Relaxed structures: Ba3LaSn2O9

One point defect at a time was put into Ba3LaSn2O9: O vacancy (6-fold site); Ba vacancy (site 1 of 2); La-on-Ba antisite (site 2 of 2). The perfect cell has 30 atoms. Its lattice was held, and the atoms relaxed.

Ba3LaSn2O9 (P-3m1), relaxed in r2SCAN+rVV10:
{"group": "P-3m1", "cell": {"a": 6.02, "c": 7.503}, "sites": [["Ba", "1a", 0, 0, 0], ["Ba", "2d", "1/3", "2/3", 0.6776], ["La", "1b", 0, 0, 0.5], ["O", "3e", 0, 0.5, 0], ["O", "6i", 0.1753, 0.3505, 0.3118], ["Sn", "2d", "1/3", "2/3", 0.1557]]}

A neutral O vacancy (6-fold site) in Ba3LaSn2O9 (P-3m1), 30-atom cell, relaxed in r2SCAN:
{"group": "C2/m", "cell": {"a": 10.464, "b": 6.041, "c": 15.09, "beta": 90.0}, "sites": [["Ba", "2a", 0, 0, 0], ["Ba", "2c", 0, 0, 0.5], ["Ba", "4i", 0.1616, 0.5, 0.1772], ["Ba", "4i", 0.1743, 0.5, 0.6489], ["La", "4i", 0.0054, 0, 0.7513], ["O", "2d", 0, 0.5, 0.5], ["O", "4e", 0.25, 0.25, 0], ["O", "4f", 0.25, 0.25, 0.5], ["O", "4i", 0.1868, 0, 0.6653], ["O", "4i", 0.1956, 0, 0.1774], ["O", "8j", 0.0543, 0.2717, 0.8675], ["O", "8j", 0.0776, 0.2621, 0.3427], ["Sn", "4i", 0.1615, 0.5, 0.4191], ["Sn", "4i", 0.1755, 0.5, 0.9159]]}

A neutral O vacancy (6-fold site) in Ba3LaSn2O9 (P-3m1), 30-atom cell, relaxed in PBEsol:
{"group": "C2/m", "cell": {"a": 10.412, "b": 6.012, "c": 15.025, "beta": 90.0}, "sites": [["Ba", "2a", 0, 0, 0], ["Ba", "2c", 0, 0, 0.5], ["Ba", "4i", 0.1617, 0.5, 0.8226], ["Ba", "4i", 0.1743, 0.5, 0.352], ["La", "4i", 0.005, 0, 0.248], ["O", "2d", 0, 0.5, 0.5], ["O", "4e", 0.25, 0.25, 0], ["O", "4f", 0.25, 0.25, 0.5], ["O", "4i", 0.1868, 0, 0.333], ["O", "4i", 0.1983, 0, 0.8198], ["O", "8j", 0.0507, 0.2704, 0.1321], ["O", "8j", 0.076, 0.2607, 0.6577], ["Sn", "4i", 0.1613, 0.5, 0.5816], ["Sn", "4i", 0.1741, 0.5, 0.0846]]}

A neutral O vacancy (6-fold site) in Ba3LaSn2O9 (P-3m1), 30-atom cell, relaxed in r2SCAN+rVV10:
{"group": "C2/m", "cell": {"a": 10.427, "b": 6.02, "c": 15.006, "beta": 90.0}, "sites": [["Ba", "2a", 0, 0, 0], ["Ba", "2c", 0, 0, 0.5], ["Ba", "4i", 0.1631, 0.5, 0.8226], ["Ba", "4i", 0.1735, 0.5, 0.3501], ["La", "4i", 0.005, 0, 0.2484], ["O", "2d", 0, 0.5, 0.5], ["O", "4e", 0.25, 0.25, 0], ["O", "4f", 0.25, 0.25, 0.5], ["O", "4i", 0.186, 0, 0.3349], ["O", "4i", 0.1971, 0, 0.8219], ["O", "8j", 0.0531, 0.2718, 0.1323], ["O", "8j", 0.0781, 0.2623, 0.6576], ["Sn", "4i", 0.1619, 0.5, 0.5806], ["Sn", "4i", 0.1747, 0.5, 0.0837]]}

A neutral Ba vacancy (site 1 of 2) in Ba3LaSn2O9 (P-3m1), 30-atom cell, relaxed in r2SCAN:
{"group": "P-3m1", "cell": {"a": 6.041, "c": 15.09}, "sites": [["Ba", "1b", 0, 0, 0.5], ["Ba", "2d", "1/3", "2/3", 0.1525], ["Ba", "2d", "1/3", "2/3", 0.6652], ["La", "2c", 0, 0, 0.245], ["O", "3e", 0, 0.5, 0], ["O", "3f", 0, 0.5, 0.5], ["O", "6i", 0.1738, 0.3475, 0.3446], ["O", "6i", 0.1864, 0.3728, 0.8349], ["Sn", "2d", "1/3", "2/3", 0.4216], ["Sn", "2d", "1/3", "2/3", 0.9246]]}

A neutral Ba vacancy (site 1 of 2) in Ba3LaSn2O9 (P-3m1), 30-atom cell, relaxed in PBEsol:
{"group": "P-3m1", "cell": {"a": 6.012, "c": 15.025}, "sites": [["Ba", "1b", 0, 0, 0.5], ["Ba", "2d", "1/3", "2/3", 0.1511], ["Ba", "2d", "1/3", "2/3", 0.6658], ["La", "2c", 0, 0, 0.2456], ["O", "3e", 0, 0.5, 0], ["O", "3f", 0, 0.5, 0.5], ["O", "6i", 0.1723, 0.3446, 0.3444], ["O", "6i", 0.186, 0.3721, 0.8329], ["Sn", "2d", "1/3", "2/3", 0.4213], ["Sn", "2d", "1/3", "2/3", 0.9237]]}

A neutral Ba vacancy (site 1 of 2) in Ba3LaSn2O9 (P-3m1), 30-atom cell, relaxed in r2SCAN+rVV10:
{"group": "P-3m1", "cell": {"a": 6.02, "c": 15.006}, "sites": [["Ba", "1b", 0, 0, 0.5], ["Ba", "2d", "1/3", "2/3", 0.1548], ["Ba", "2d", "1/3", "2/3", 0.6652], ["La", "2c", 0, 0, 0.2446], ["O", "3e", 0, 0.5, 0], ["O", "3f", 0, 0.5, 0.5], ["O", "6i", 0.1738, 0.3477, 0.344], ["O", "6i", 0.1869, 0.3737, 0.8343], ["Sn", "2d", "1/3", "2/3", 0.4217], ["Sn", "2d", "1/3", "2/3", 0.9252]]}

A neutral La-on-Ba antisite (site 2 of 2) in Ba3LaSn2O9 (P-3m1), 30-atom cell, relaxed in r2SCAN:
30
Lattice="6.0413 0 0 -3.0207 5.2319 0 0 0 15.0895" pbc="T T T"
O -1.412 2.673 0.16
O 1.412 2.673 0.16
O 0 5.118 0.16
Sn 3.021 1.744 1.218
La 0 3.488 2.019
O 1.577 0.91 2.345
O 4.464 0.91 2.345
O 3.021 3.411 2.345
La 0 0 3.796
Ba 3.021 1.744 5.127
O 0 1.821 5.226
O -1.444 4.321 5.226
O 1.444 4.321 5.226
Sn 0 3.488 6.355
Ba 0 0 7.531
O -1.505 2.619 7.563
O 1.505 2.619 7.563
O 0 5.226 7.563
Sn 3.021 1.744 8.721
O 1.606 0.927 9.924
O 4.436 0.927 9.924
O 3.021 3.378 9.924
Ba 0 3.488 9.884
La 0 0 11.3
Ba 3.021 1.744 12.443
O 0 1.804 12.775
O -1.458 4.33 12.775
O 1.458 4.33 12.775
Sn 0 3.488 13.838
Ba 0 0 15.04

A neutral La-on-Ba antisite (site 2 of 2) in Ba3LaSn2O9 (P-3m1), 30-atom cell, relaxed in PBEsol:
30
Lattice="6.0115 0 0 -3.0058 5.2061 0 0 0 15.0251" pbc="T T T"
O -1.397 2.664 0.17
O 1.397 2.664 0.17
O 0 5.084 0.17
Sn 3.006 1.735 1.214
La 0 3.471 2.002
O 1.561 0.901 2.342
O 4.451 0.901 2.342
O 3.006 3.404 2.342
La 0 0 3.776
Ba 3.006 1.735 5.114
O 0 1.792 5.206
O -1.454 4.31 5.206
O 1.454 4.31 5.206
Sn 0 3.471 6.316
Ba 0 0 7.479
O -1.495 2.608 7.536
O 1.495 2.608 7.536
O 0 5.197 7.536
Sn 3.006 1.735 8.687
Ba 0 3.471 9.806
O 1.594 0.92 9.9
O 4.417 0.92 9.9
O 3.006 3.365 9.9
La 0 0 11.252
Ba 3.006 1.735 12.343
O 0 1.78 12.717
O -1.464 4.316 12.717
O 1.464 4.316 12.717
Sn 0 3.471 13.771
Ba 0 0 14.972

A neutral La-on-Ba antisite (site 2 of 2) in Ba3LaSn2O9 (P-3m1), 30-atom cell, relaxed in r2SCAN+rVV10:
30
Lattice="6.0202 0 0 -3.0101 5.2137 0 0 0 15.0059" pbc="T T T"
O -1.407 2.663 0.163
O 1.407 2.663 0.163
O 0 5.101 0.163
Sn 3.01 1.738 1.202
La 0 3.476 2.056
O 1.573 0.908 2.338
O 4.447 0.908 2.338
O 3.01 3.397 2.338
La 0 0 3.777
Ba 3.01 1.738 5.071
O 0 1.822 5.177
O -1.432 4.303 5.177
O 1.432 4.303 5.177
Sn 0 3.476 6.32
Ba 0 0 7.489
O -1.499 2.61 7.515
O 1.499 2.61 7.515
O 0 5.207 7.515
Sn 3.01 1.738 8.663
Ba 0 3.476 9.846
O 1.6 0.924 9.869
O 4.42 0.924 9.869
O 3.01 3.366 9.869
La 0 0 11.238
Ba 3.01 1.738 12.381
O 0 1.798 12.704
O -1.453 4.314 12.704
O 1.453 4.314 12.704
Sn 0 3.476 13.774
Ba 0 0 14.965
